Relaxed structures from a DFT study of Hf on Ti's site in TiO2 (P42/mnm)

They can include metastable forms and reference structures, such as a clean host or a free molecule. Learned potentials proposed many of the starting structures, and made any amorphous part.

A periodic cell (HfO52Ti25), relaxed in r2SCAN:
78
Lattice="9.1927 0 -2.9531 0 4.5963 -8.8593 4.5963 9.1927 0" pbc="T T T"
Ti 6.887 6.89 -10.331
O 10.094 8.29 -10.325
O 8.288 10.082 -10.334
Ti 11.462 11.469 -10.328
O 10.087 12.884 -10.326
O 8.269 5.522 -10.238
Ti 4.596 4.609 -8.857
O 1.45 6.037 -8.856
O 10.599 6 -8.854
O 3.221 7.815 -8.858
Ti 4.609 9.207 -8.87
O 5.988 10.615 -8.858
O 10.576 10.584 -8.853
O 7.784 12.407 -8.861
O 12.379 12.386 -8.86
Ti 9.202 4.599 -8.797
O 5.975 6.01 -8.848
O 7.786 7.804 -8.848
Ti 9.178 9.181 -8.849
O 5.492 3.701 -7.39
O 3.697 5.501 -7.374
O 8.29 5.5 -7.356
Ti 2.324 6.918 -7.367
Ti 6.895 6.899 -7.379
O 5.504 8.306 -7.391
O 10.091 8.291 -7.381
O 3.696 10.099 -7.387
O 8.29 10.091 -7.379
O 12.891 10.102 -7.408
Ti 6.912 11.5 -7.368
Ti 11.492 11.502 -7.394
O 0.924 3.673 -7.286
O 3.22 3.191 -5.896
O 7.782 3.206 -5.915
Ti 4.6 4.596 -5.907
Ti 9.182 4.583 -5.879
O 5.994 5.994 -5.906
O 10.583 5.984 -5.914
O 3.21 7.805 -5.899
O 7.799 7.794 -5.906
Ti 4.606 9.209 -5.93
Ti 9.201 9.195 -5.906
O 6.01 10.583 -5.896
O 10.573 10.598 -5.916
O 5.506 8.288 -4.456
O 12.87 10.115 -4.53
Ti 2.307 2.282 -4.421
Ti 6.882 2.292 -4.443
O 0.901 3.688 -4.403
O 5.503 3.697 -4.432
O 10.098 3.689 -4.424
O 3.702 5.498 -4.431
O 8.289 5.483 -4.42
Ti 2.304 6.897 -4.428
Ti 6.903 6.891 -4.435
Ti 11.467 6.866 -4.443
O 10.095 8.287 -4.437
O 8.301 10.088 -4.421
Hf 9.191 0.003 -2.951
O 1.416 1.401 -2.952
O 6.01 1.38 -2.951
O 3.216 3.205 -2.958
O 7.806 3.172 -2.954
Ti 4.613 4.609 -2.961
O 6.006 5.986 -2.963
O 10.572 5.972 -2.953
O 3.195 7.786 -2.957
O 7.817 7.78 -2.963
O 12.343 7.751 -2.955
Ti 4.603 9.187 -3.012
Ti 9.195 9.176 -2.953
Ti 9.186 4.575 -2.94
O 5.523 8.269 -1.571
O 3.706 0.904 -1.485
Ti 2.333 2.321 -1.485
O 5.505 3.707 -1.478
O 3.698 5.498 -1.487
Ti 6.903 6.889 -1.48

A periodic cell (HfO52Ti25, charge +2), relaxed in r2SCAN:
78
Lattice="9.1927 0 -2.9531 0 4.5963 -8.8593 4.5963 9.1927 0" pbc="T T T"
Ti 6.85 6.982 -10.289
O 10.082 8.186 -10.335
O 8.307 10.052 -10.325
Ti 11.443 11.403 -10.259
O 10.092 12.853 -10.32
O 8.305 5.635 -10.131
Ti 4.611 4.666 -8.888
O 3.109 7.687 -8.87
Ti 4.584 9.227 -8.877
O 5.949 10.643 -8.896
O 7.823 12.385 -8.852
O 12.372 12.381 -8.88
Ti 9.295 4.64 -8.776
O 5.983 6.008 -8.832
O 10.665 6.003 -8.834
O 7.751 7.834 -8.82
Ti 9.18 9.131 -8.784
O 10.575 10.555 -8.831
O 0.851 3.721 -7.354
O 5.495 3.733 -7.389
O 3.675 5.509 -7.393
O 5.473 8.28 -7.402
O 10.094 8.275 -7.355
O 3.671 10.042 -7.385
O 8.278 10.074 -7.394
O 12.888 10.13 -7.421
Ti 6.837 11.612 -7.42
Ti 11.469 11.576 -7.404
O 8.298 5.501 -7.34
Ti 6.899 6.858 -7.34
Ti 11.486 6.904 -7.252
Ti 2.457 7.026 -7.19
Ti 4.725 9.236 -5.957
O 3.202 3.22 -5.95
O 7.753 3.222 -5.913
Ti 4.569 4.592 -5.918
Ti 9.113 4.554 -5.857
O 5.986 6.001 -5.884
O 10.58 5.964 -5.899
O 7.775 7.8 -5.884
Ti 9.158 9.272 -5.904
O 6.017 10.604 -5.94
O 10.539 10.628 -5.93
O 3.24 7.836 -5.821
O 12.811 10.159 -4.588
O 10.1 8.267 -4.458
Ti 2.316 2.302 -4.446
Ti 6.786 2.304 -4.441
O 10.074 3.6 -4.412
O 0.906 3.698 -4.399
O 5.475 3.719 -4.407
O 3.697 5.507 -4.425
O 8.278 5.46 -4.399
Ti 11.37 6.818 -4.377
Ti 6.904 6.928 -4.43
O 5.507 8.314 -4.437
O 8.33 10.107 -4.413
O 1.414 1.418 -3.058
Ti 4.516 9.282 -3.08
O 3.208 3.198 -2.986
Ti 4.612 4.713 -2.963
O 12.33 7.668 -2.954
O 7.829 7.778 -2.952
Ti 9.248 9.129 -2.952
Hf 8.816 0.083 -2.888
O 6.14 1.294 -2.937
O 7.778 3.169 -2.943
Ti 9.216 4.475 -2.949
O 10.542 5.931 -2.928
O 5.94 6.093 -2.881
O 3.256 7.761 -2.893
Ti 2.385 2.311 -1.591
O 3.823 0.946 -1.545
O 5.466 3.7 -1.481
O 3.634 5.432 -1.462
Ti 7.063 6.815 -1.457
O 5.719 8.674 -1.365
O 1.495 0.712 -0.603

A periodic cell (HfO128Ti63), relaxed in r2SCAN:
192
Lattice="-9.1927 -9.1927 0 9.1927 -9.1927 0 0 -9.1927 11.8124" pbc="T T T"
O -1.391 -15.204 0.001
Ti -0.001 -13.796 0.001
O -3.199 -12.393 -0.001
O 1.4 -12.396 0.001
O -1.398 -10.593 0
O 3.2 -10.595 0.001
O 7.747 -10.636 0.001
Ti 0 -9.193 0
Ti 4.596 -9.195 0.001
O -7.748 -7.751 -0.001
O -3.2 -7.792 0
O 1.398 -7.794 0
O 6.007 -7.804 0.001
O -5.979 -5.981 0
O -1.399 -5.991 -0.001
O 3.199 -5.994 0
Ti -4.595 -4.597 0
Ti 4.596 -4.597 0
O -3.213 -3.213 0
O 1.391 -3.183 -0.001
Ti -2.306 -16.086 1.486
Ti 2.322 -16.068 1.488
O -3.698 -14.688 1.478
O 0.905 -14.688 1.481
O -5.493 -12.892 1.478
O -0.901 -12.894 1.474
O 3.696 -12.891 1.482
Ti -6.883 -11.493 1.489
Ti -2.298 -11.493 1.474
Ti 2.3 -11.497 1.477
Ti 6.871 -11.513 1.489
O -3.698 -10.094 1.473
O 0.901 -10.095 1.472
O 5.491 -10.099 1.482
O -5.49 -8.29 1.48
O -0.901 -8.292 1.472
O 3.697 -8.293 1.475
Ti -2.299 -6.89 1.474
Ti 2.298 -6.894 1.475
O -3.696 -5.497 1.481
O 0.902 -5.493 1.473
O -0.904 -3.699 1.48
O -0.925 -17.46 1.571
O -8.266 -10.118 1.569
O -1.398 -10.593 2.948
Ti 0.001 -9.193 2.94
O 1.398 -7.794 2.949
Ti 0.006 -18.384 3.011
O -3.213 -16.98 2.965
O 1.408 -16.981 2.959
O -1.408 -15.175 2.964
O 3.205 -15.185 2.965
Ti -4.595 -13.791 2.956
Ti -0.002 -13.791 2.955
Ti 4.596 -13.791 2.955
O -7.784 -12.404 2.964
O -3.199 -12.393 2.951
O 1.398 -12.393 2.953
O 5.988 -12.398 2.966
O -5.979 -10.6 2.966
O 3.198 -10.594 2.953
O 7.788 -10.598 2.958
Ti -4.593 -9.194 2.954
Ti 4.594 -9.193 2.956
O -3.199 -7.794 2.95
O -1.397 -5.993 2.951
O 3.2 -5.994 2.952
Ti 0.004 -4.595 2.954
O 3.697 -17.488 4.43
Ti -2.302 -16.085 4.435
Ti 2.296 -16.092 4.439
O -3.697 -14.69 4.433
O 0.899 -14.691 4.431
O 5.496 -14.69 4.431
O -5.495 -12.89 4.433
O -0.898 -12.887 4.431
O 3.695 -12.891 4.431
O 8.295 -12.888 4.431
Ti -6.889 -11.496 4.439
Ti -2.3 -11.493 4.425
Ti 2.3 -11.495 4.428
Ti 6.9 -11.487 4.436
O -3.693 -10.091 4.43
O 0.902 -10.095 4.415
O 5.496 -10.093 4.431
O -0.901 -8.292 4.415
O 3.692 -8.296 4.431
Ti -2.3 -6.892 4.424
Ti 2.3 -6.892 4.426
O 0.899 -5.499 4.43
O 0.903 -19.288 4.461
O -0.901 -17.484 4.46
O -1.399 -19.785 5.913
Ti -0.001 -18.387 5.938
O -3.201 -16.986 5.909
O 1.399 -16.988 5.914
O -5.994 -15.187 5.902
O -1.4 -15.186 5.909
O 3.199 -15.188 5.911
Ti -4.597 -13.79 5.907
Ti 0 -13.79 5.906
Ti 4.598 -13.789 5.904
O -7.792 -12.394 5.911
O -3.199 -12.391 5.901
O 1.399 -12.394 5.903
O 5.994 -12.392 5.909
O -5.991 -10.594 5.912
O -1.399 -10.591 5.898
O 3.2 -10.594 5.903
Ti -4.596 -9.193 5.906
Ti 0.001 -9.193 5.876
Ti 4.596 -9.193 5.906
O -3.201 -7.793 5.9
O 1.398 -7.794 5.899
O -1.4 -5.993 5.901
Ti 0 -4.597 5.906
O -0.898 -22.08 7.381
Ti -2.299 -20.687 7.386
Ti 2.301 -20.687 7.388
O -3.692 -19.283 7.381
O 0.902 -19.288 7.398
O -5.496 -17.487 7.381
O -0.902 -17.485 7.397
O 3.692 -17.489 7.381
Ti -6.899 -16.092 7.375
Ti -2.301 -16.085 7.385
Ti 2.299 -16.087 7.387
Ti 6.89 -16.085 7.374
O -8.295 -14.691 7.381
O -3.696 -14.689 7.38
O 0.897 -14.693 7.381
O 5.495 -14.689 7.378
O -5.496 -12.889 7.381
O -0.9 -12.889 7.381
O 3.697 -12.89 7.378
Ti -2.295 -11.487 7.374
Ti 2.302 -11.495 7.378
O -3.697 -10.092 7.381
O 0.901 -10.094 7.353
O -0.902 -8.292 7.352
O 5.978 -16.978 8.845
O -5.988 -15.182 8.847
O 7.783 -15.174 8.847
O -3.205 -12.395 8.847
O 1.408 -12.405 8.848
O 3.213 -10.6 8.847
Ti -0.001 -9.194 8.804
Ti -0.003 -22.983 8.858
O -3.2 -21.586 8.86
O 1.398 -21.586 8.861
O -1.398 -19.786 8.864
O 3.199 -19.786 8.862
Ti -4.595 -18.388 8.857
Ti -0.001 -18.387 8.873
Ti 4.594 -18.385 8.858
O -7.787 -16.981 8.853
O -3.199 -16.986 8.86
O 1.398 -16.987 8.864
O -1.399 -15.187 8.859
O 3.2 -15.187 8.86
Ti -4.596 -13.789 8.857
Ti 0.001 -13.79 8.857
Ti 4.596 -13.789 8.855
O -1.407 -10.598 8.852
O 8.265 -17.459 10.241
O 0.926 -10.12 10.241
O 0.904 -23.88 10.332
O -0.901 -22.087 10.34
O 3.697 -22.083 10.332
Ti -2.298 -20.686 10.337
Ti 2.3 -20.69 10.338
O -3.697 -19.286 10.337
O 0.901 -19.288 10.34
O 5.49 -19.29 10.332
O -5.491 -17.48 10.331
O -0.901 -17.485 10.34
O 3.698 -17.486 10.339
Ti -6.87 -16.065 10.323
Ti -2.301 -16.083 10.335
Ti 2.298 -16.087 10.338
Ti 6.882 -16.084 10.322
O -3.696 -14.688 10.331
O 0.901 -14.686 10.338
O 5.492 -14.687 10.334
O -0.905 -12.892 10.331
O 3.699 -12.892 10.334
Ti -2.322 -11.513 10.323
Ti 2.305 -11.498 10.327
O -6.006 -19.775 11.81
Ti -4.596 -18.385 11.81
Ti 0.001 -13.784 11.811
Hf -0.001 -9.192 11.811

A periodic cell (HfO128Ti63, charge +2), relaxed in r2SCAN:
192
Lattice="-9.1927 -9.1927 0 9.1927 -9.1927 0 0 -9.1927 11.8124" pbc="T T T"
O -1.378 -15.217 0.002
Ti -4.596 -13.761 0.046
Ti 0.032 -13.838 0
O -3.173 -12.403 0.009
O 1.425 -12.428 0.004
O -5.947 -10.582 0.029
O -1.363 -10.609 0.005
O 3.234 -10.627 0.002
Ti 4.615 -9.227 0.004
O 6.112 -7.877 0.023
O -3.153 -7.806 0.007
O 1.421 -7.799 0.005
O -1.369 -5.995 0.007
O 3.223 -5.986 0.005
O -3.233 -3.261 0
Hf 8.841 -9.107 0.071
Ti -2.326 -16.012 1.518
O 0.924 -14.791 1.472
O -3.698 -14.675 1.478
O -5.498 -12.88 1.482
O -0.858 -12.918 1.472
O 3.693 -12.949 1.477
Ti 6.885 -11.555 1.515
Ti -2.265 -11.497 1.482
Ti 2.321 -11.517 1.478
Ti -6.945 -11.408 1.478
O -8.331 -10.067 1.515
O -3.66 -10.092 1.481
O 0.928 -10.108 1.468
O 5.523 -10.123 1.482
O -5.485 -8.289 1.467
O -0.874 -8.304 1.468
O 3.736 -8.298 1.46
Ti -2.261 -6.894 1.484
Ti 2.326 -6.901 1.472
O -3.71 -5.538 1.474
O 0.937 -5.482 1.47
O -0.894 -3.711 1.481
O -0.873 -17.348 1.691
Ti 2.467 -15.99 1.672
O 3.225 -10.609 2.946
O 7.809 -10.604 2.94
Ti 0.017 -9.198 2.913
O 1.424 -7.801 2.932
O 3.227 -5.992 2.94
O -3.195 -16.971 2.97
O 1.478 -17.002 2.974
O 3.249 -15.174 3.037
O -1.417 -15.141 2.986
Ti 0.022 -13.802 2.958
Ti 4.682 -13.759 2.953
Ti -4.61 -13.747 2.971
O -7.78 -12.381 2.963
O -3.173 -12.401 2.951
O 1.427 -12.418 2.954
O 6.017 -12.409 2.976
O -5.991 -10.575 2.958
O -1.367 -10.606 2.951
Ti -4.563 -9.21 2.952
Ti 4.63 -9.201 2.952
O -3.182 -7.797 2.953
O -1.382 -5.997 2.951
Ti 0.045 -4.592 2.953
Ti 0.079 -18.379 3.054
O 3.721 -17.497 4.449
O -3.683 -14.679 4.432
O 0.926 -14.714 4.438
O 5.511 -14.685 4.44
O -5.47 -12.876 4.439
O -0.86 -12.893 4.433
O 3.721 -12.89 4.421
O 8.316 -12.886 4.43
Ti -6.857 -11.494 4.449
Ti -2.278 -11.515 4.425
Ti 2.332 -11.504 4.428
O -3.675 -10.107 4.427
O 0.928 -10.105 4.403
O 5.531 -10.098 4.423
O -0.878 -8.3 4.407
O 3.717 -8.309 4.42
Ti -2.281 -6.895 4.423
Ti 2.338 -6.89 4.389
O 0.92 -5.503 4.422
O 0.932 -19.283 4.485
O -0.874 -17.482 4.477
Ti -2.286 -16.085 4.454
Ti 6.963 -11.456 4.46
Ti 2.295 -16.139 4.557
Ti 0.044 -9.216 5.82
O -1.367 -19.795 5.929
Ti -4.569 -18.386 5.901
O -3.172 -16.986 5.917
O -5.966 -15.187 5.865
O -1.365 -15.184 5.921
O 3.221 -15.193 5.932
Ti -9.168 -13.791 5.902
Ti -4.546 -13.802 5.912
Ti 0.039 -13.799 5.91
Ti 4.599 -13.753 5.89
O -7.771 -12.394 5.909
O -3.16 -12.392 5.918
O 1.427 -12.389 5.912
O 6.016 -12.392 5.907
O -5.961 -10.608 5.926
O -1.367 -10.592 5.89
O 3.216 -10.595 5.91
Ti -4.568 -9.202 5.911
O -3.185 -7.794 5.901
O 1.42 -7.808 5.859
O -1.389 -5.989 5.899
Ti -0.003 -18.394 5.963
O 1.412 -16.994 5.963
Ti -6.879 -16.119 7.295
O -0.905 -8.277 7.326
O -0.874 -22.094 7.391
Ti -2.284 -20.717 7.41
Ti 2.322 -20.703 7.396
O -3.652 -19.299 7.367
O 0.926 -19.298 7.407
O -5.454 -17.492 7.368
O -0.869 -17.492 7.411
O 3.708 -17.503 7.389
Ti -2.261 -16.082 7.399
Ti 2.335 -16.078 7.449
Ti 6.871 -16.05 7.362
O -8.269 -14.697 7.366
O -3.674 -14.701 7.385
O 0.948 -14.666 7.413
O 5.502 -14.669 7.374
O -5.476 -12.912 7.387
O -0.866 -12.884 7.382
O 3.694 -12.891 7.405
Ti -2.23 -11.457 7.369
Ti 2.3 -11.462 7.391
O -3.648 -10.089 7.398
O 0.909 -10.078 7.352
O -7.778 -16.979 8.75
Ti -0.063 -9.113 8.721
Ti -4.523 -18.396 8.847
O 5.969 -16.957 8.836
O -5.966 -15.214 8.803
O 7.783 -15.169 8.839
Ti -4.563 -13.789 8.847
Ti 4.629 -13.794 8.835
O -3.184 -12.413 8.823
Ti 0.023 -23.022 8.854
O -3.175 -21.603 8.874
O 1.421 -21.614 8.869
O -1.369 -19.803 8.871
O 3.223 -19.805 8.873
Ti 0.029 -18.409 8.883
Ti 4.607 -18.394 8.861
O -3.131 -17 8.854
O 1.427 -16.989 8.886
O -1.366 -15.178 8.869
O 3.236 -15.192 8.885
Ti 0.031 -13.758 8.869
O 1.368 -12.278 8.928
O -1.322 -10.623 8.896
O 3.24 -10.579 8.853
O 8.229 -17.442 10.175
Ti -6.809 -16.089 10.192
O 0.916 -23.978 10.344
O -0.861 -22.115 10.345
O 3.696 -22.137 10.334
Ti 2.312 -20.72 10.341
O -3.659 -19.311 10.342
O 0.931 -19.304 10.347
O 5.523 -19.316 10.325
O -5.369 -17.451 10.291
O -0.868 -17.495 10.345
Ti -2.254 -16.085 10.34
Ti 6.839 -16.051 10.315
O -3.702 -14.729 10.335
O 0.946 -14.664 10.341
O -0.914 -12.924 10.342
O 3.717 -12.87 10.338
Ti -2.364 -11.585 10.319
Ti -2.253 -20.705 10.354
O 3.736 -17.488 10.36
Ti 2.324 -16.089 10.369
O 5.49 -14.687 10.353
Ti 2.449 -11.512 10.355
O 1.143 -9.711 10.448
O -7.689 -17.675 11.21
Ti -4.541 -18.359 11.798
Ti 0.03 -18.401 11.804
O -6.077 -15.312 11.806
Ti -4.614 -13.845 11.802
Ti 0.03 -13.775 11.81
O 1.381 -12.31 11.783
O -1.445 -10.713 11.793

A periodic cell (HfO52Ti25, charge +2), relaxed in HSE06:
78
Lattice="9.1927 0 -2.9531 0 4.5963 -8.8593 4.5963 9.1927 0" pbc="T T T"
Ti 6.849 6.99 -10.29
O 10.082 8.195 -10.335
O 8.311 10.047 -10.32
Ti 11.443 11.393 -10.25
O 10.084 12.862 -10.319
O 8.294 5.624 -10.118
Ti 4.62 4.674 -8.885
O 3.088 7.667 -8.869
Ti 4.601 9.26 -8.883
O 5.958 10.655 -8.892
O 12.351 12.362 -8.877
Ti 9.32 4.663 -8.768
O 5.981 6.017 -8.83
O 10.667 6.013 -8.83
O 7.752 7.82 -8.818
Ti 9.18 9.115 -8.767
O 10.58 10.56 -8.835
O 7.818 12.376 -8.849
O 5.49 3.739 -7.386
O 3.682 5.499 -7.386
O 5.472 8.293 -7.405
O 10.092 8.28 -7.354
O 3.683 10.038 -7.39
O 8.295 10.057 -7.393
O 12.894 10.119 -7.42
Ti 6.835 11.634 -7.423
Ti 11.461 11.592 -7.408
O 0.858 3.728 -7.335
O 8.298 5.497 -7.339
Ti 6.902 6.853 -7.335
Ti 11.492 6.905 -7.233
Ti 2.466 7.036 -7.18
Ti 4.75 9.237 -5.967
O 3.2 3.216 -5.948
O 7.747 3.214 -5.918
Ti 9.09 4.548 -5.856
Ti 4.563 4.593 -5.918
O 5.992 6.01 -5.886
O 10.589 5.971 -5.901
O 7.766 7.788 -5.881
Ti 9.155 9.284 -5.9
O 6.026 10.606 -5.942
O 10.538 10.636 -5.924
O 3.24 7.829 -5.831
O 12.795 10.153 -4.599
O 10.092 8.272 -4.451
Ti 2.31 2.299 -4.442
Ti 6.776 2.299 -4.436
O 10.062 3.609 -4.413
O 0.899 3.711 -4.406
O 5.471 3.724 -4.409
O 8.288 5.447 -4.407
O 3.708 5.5 -4.417
Ti 11.351 6.813 -4.374
Ti 6.903 6.933 -4.432
O 5.499 8.32 -4.439
O 8.329 10.094 -4.416
O 1.411 1.436 -3.072
Ti 4.506 9.296 -3.093
O 3.204 3.182 -2.981
Ti 9.223 4.455 -2.953
Ti 4.631 4.723 -2.966
O 12.312 7.65 -2.958
O 7.826 7.764 -2.955
Hf 8.811 0.075 -2.893
O 6.118 1.318 -2.936
O 7.777 3.16 -2.938
O 10.544 5.927 -2.934
O 5.959 6.082 -2.886
O 3.241 7.76 -2.903
Ti 9.246 9.125 -2.947
Ti 2.397 2.314 -1.596
O 3.821 0.926 -1.54
O 5.469 3.71 -1.471
O 3.651 5.43 -1.465
Ti 7.095 6.793 -1.459
O 5.723 8.708 -1.378
O 1.485 0.709 -0.637

A periodic cell (HfO52Ti25), relaxed in HSE06:
78
Lattice="9.1927 0 -2.9531 0 4.5963 -8.8593 4.5963 9.1927 0" pbc="T T T"
Hf 9.192 4.598 -11.81
Ti 6.887 6.89 -10.327
O 10.087 8.295 -10.326
O 8.294 10.074 -10.333
Ti 11.456 11.463 -10.327
O 10.079 12.889 -10.327
O 8.269 5.521 -10.22
Ti 4.598 4.609 -8.857
O 10.61 6.01 -8.855
O 1.464 6.051 -8.858
O 3.22 7.814 -8.859
Ti 4.61 9.207 -8.872
O 5.994 10.625 -8.86
O 10.582 10.589 -8.853
O 7.773 12.402 -8.861
O 12.369 12.377 -8.859
Ti 9.204 4.6 -8.789
O 5.98 6.017 -8.845
O 7.777 7.8 -8.845
Ti 9.179 9.177 -8.848
O 5.484 3.707 -7.391
O 3.705 5.494 -7.376
O 8.298 5.493 -7.354
Ti 2.329 6.922 -7.37
Ti 6.894 6.899 -7.376
O 5.497 8.313 -7.39
O 10.084 8.297 -7.38
O 3.704 10.092 -7.387
O 8.298 10.083 -7.381
O 12.897 10.094 -7.413
Ti 6.914 11.5 -7.366
Ti 11.491 11.504 -7.396
O 0.925 3.673 -7.268
O 3.216 3.182 -5.895
O 7.771 3.204 -5.918
Ti 4.598 4.594 -5.907
Ti 9.181 4.581 -5.876
O 6.002 6 -5.906
O 10.591 5.991 -5.911
O 3.203 7.798 -5.901
O 7.791 7.788 -5.906
Ti 4.609 9.21 -5.934
Ti 9.203 9.196 -5.905
O 6.022 10.586 -5.894
O 10.577 10.607 -5.917
O 5.497 8.295 -4.458
O 12.869 10.115 -4.546
Ti 2.308 2.281 -4.419
Ti 6.88 2.292 -4.445
O 0.895 3.696 -4.4
O 5.495 3.705 -4.431
O 10.09 3.696 -4.425
O 3.709 5.492 -4.432
O 8.295 5.476 -4.421
Ti 2.304 6.896 -4.428
Ti 6.903 6.891 -4.438
Ti 11.462 6.862 -4.441
O 10.088 8.294 -4.436
O 8.309 10.082 -4.421
O 1.424 1.411 -2.953
O 6.021 1.386 -2.95
O 3.211 3.2 -2.958
O 7.8 3.163 -2.953
Ti 4.613 4.612 -2.962
O 6.016 5.989 -2.965
O 10.574 5.974 -2.952
O 12.328 7.737 -2.953
O 3.184 7.778 -2.957
O 7.812 7.772 -2.967
Ti 4.598 9.188 -3.022
Ti 9.193 9.176 -2.953
Ti 9.184 4.575 -2.938
O 5.521 8.27 -1.591
O 3.714 0.899 -1.485
Ti 2.339 2.327 -1.485
O 5.498 3.715 -1.479
O 3.706 5.494 -1.486
Ti 6.903 6.891 -1.484

A periodic cell (HfO52Ti25, charge +2), relaxed in DD-RSH-CAM:
78
Lattice="9.1927 0 -2.9531 0 4.5963 -8.8593 4.5963 9.1927 0" pbc="T T T"
Ti 6.852 6.979 -10.29
O 10.09 8.201 -10.33
O 8.317 10.037 -10.317
Ti 11.436 11.392 -10.253
O 10.077 12.867 -10.32
O 8.287 5.614 -10.125
Ti 4.625 4.673 -8.881
O 3.07 7.647 -8.867
Ti 4.615 9.272 -8.882
O 5.968 10.654 -8.893
O 7.814 12.371 -8.855
O 12.34 12.356 -8.877
Ti 9.313 4.677 -8.767
O 5.978 6.024 -8.829
O 10.666 6.02 -8.829
O 7.753 7.816 -8.819
Ti 9.183 9.112 -8.768
O 10.575 10.56 -8.835
O 5.487 3.742 -7.384
O 3.686 5.501 -7.378
O 5.471 8.306 -7.401
O 10.094 8.28 -7.352
O 3.687 10.042 -7.392
O 8.305 10.051 -7.387
O 12.896 10.121 -7.422
Ti 6.844 11.631 -7.418
Ti 11.454 11.585 -7.411
O 0.867 3.728 -7.318
O 8.3 5.495 -7.335
Ti 6.903 6.859 -7.336
Ti 11.499 6.905 -7.241
Ti 2.467 7.035 -7.181
Ti 4.737 9.244 -5.962
O 3.197 3.217 -5.946
O 7.745 3.214 -5.922
Ti 9.094 4.548 -5.861
Ti 4.568 4.598 -5.912
O 5.994 6.015 -5.886
O 10.597 5.98 -5.898
O 7.762 7.787 -5.88
Ti 9.166 9.274 -5.895
O 6.026 10.61 -5.946
O 10.537 10.642 -5.917
O 3.24 7.826 -5.835
O 12.785 10.145 -4.605
Ti 2.307 2.302 -4.448
Ti 6.79 2.305 -4.437
O 10.061 3.615 -4.417
O 0.895 3.719 -4.412
O 5.472 3.725 -4.409
O 8.294 5.442 -4.408
O 3.713 5.499 -4.41
Ti 11.355 6.813 -4.372
Ti 6.896 6.934 -4.432
O 5.495 8.328 -4.44
O 10.09 8.271 -4.438
O 8.325 10.089 -4.42
O 1.406 1.444 -3.077
Ti 4.508 9.307 -3.096
O 3.199 3.173 -2.982
Ti 9.229 4.46 -2.956
Ti 4.632 4.708 -2.958
O 7.826 7.754 -2.952
Hf 8.821 0.059 -2.893
O 6.1 1.336 -2.94
O 7.78 3.159 -2.935
O 10.544 5.924 -2.935
O 5.973 6.069 -2.887
O 12.301 7.652 -2.949
O 3.234 7.763 -2.905
Ti 9.238 9.136 -2.947
Ti 2.393 2.302 -1.599
O 3.812 0.919 -1.536
O 5.477 3.716 -1.465
O 3.662 5.434 -1.465
Ti 7.112 6.783 -1.465
O 5.715 8.711 -1.398
O 1.465 0.707 -0.657

A periodic cell (HfO52Ti25), relaxed in DD-RSH-CAM:
78
Lattice="9.1927 0 -2.9531 0 4.5963 -8.8593 4.5963 9.1927 0" pbc="T T T"
Hf 9.192 4.597 -11.81
Ti 6.888 6.891 -10.327
O 10.085 8.298 -10.326
O 8.298 10.071 -10.333
Ti 11.456 11.463 -10.328
O 10.075 12.892 -10.328
O 8.271 5.519 -10.218
Ti 4.598 4.608 -8.857
O 10.613 6.012 -8.854
O 1.47 6.057 -8.858
O 3.217 7.811 -8.859
Ti 4.61 9.207 -8.872
O 5.996 10.627 -8.861
O 10.585 10.592 -8.854
O 7.77 12.4 -8.861
O 12.365 12.372 -8.858
Ti 9.203 4.6 -8.792
O 5.984 6.019 -8.846
O 7.774 7.797 -8.845
Ti 9.179 9.177 -8.848
O 5.481 3.71 -7.39
O 3.709 5.492 -7.376
O 8.301 5.489 -7.354
Ti 2.329 6.922 -7.37
Ti 6.894 6.899 -7.376
O 5.494 8.315 -7.39
O 10.081 8.3 -7.38
O 3.707 10.088 -7.387
O 8.302 10.08 -7.381
O 12.901 10.09 -7.413
Ti 6.913 11.498 -7.367
Ti 11.49 11.502 -7.396
O 0.924 3.675 -7.265
O 3.213 3.179 -5.896
O 7.767 3.2 -5.917
Ti 4.598 4.595 -5.907
Ti 9.18 4.581 -5.876
O 6.006 6.004 -5.906
O 10.593 5.994 -5.911
O 3.2 7.795 -5.901
O 7.788 7.784 -5.905
Ti 4.61 9.209 -5.933
Ti 9.202 9.196 -5.906
O 6.026 10.589 -5.894
O 10.581 10.61 -5.915
O 5.493 8.299 -4.458
O 12.87 10.113 -4.548
Ti 2.308 2.282 -4.419
Ti 6.881 2.293 -4.444
O 0.891 3.701 -4.4
O 5.492 3.708 -4.431
O 10.087 3.7 -4.425
O 3.713 5.489 -4.431
O 8.299 5.474 -4.421
Ti 2.304 6.896 -4.428
Ti 6.902 6.891 -4.437
Ti 11.462 6.862 -4.441
O 10.084 8.297 -4.436
O 8.312 10.08 -4.422
O 1.428 1.415 -2.954
O 6.024 1.388 -2.95
O 3.207 3.197 -2.957
O 7.798 3.161 -2.952
Ti 4.613 4.612 -2.961
O 6.019 5.992 -2.965
O 10.576 5.976 -2.952
O 12.323 7.731 -2.953
O 3.18 7.775 -2.958
O 7.809 7.77 -2.966
Ti 4.598 9.189 -3.019
Ti 9.193 9.177 -2.953
Ti 9.185 4.576 -2.939
O 5.52 8.271 -1.593
O 3.718 0.896 -1.484
Ti 2.339 2.327 -1.484
O 5.495 3.717 -1.479
O 3.708 5.49 -1.486
Ti 6.904 6.891 -1.484
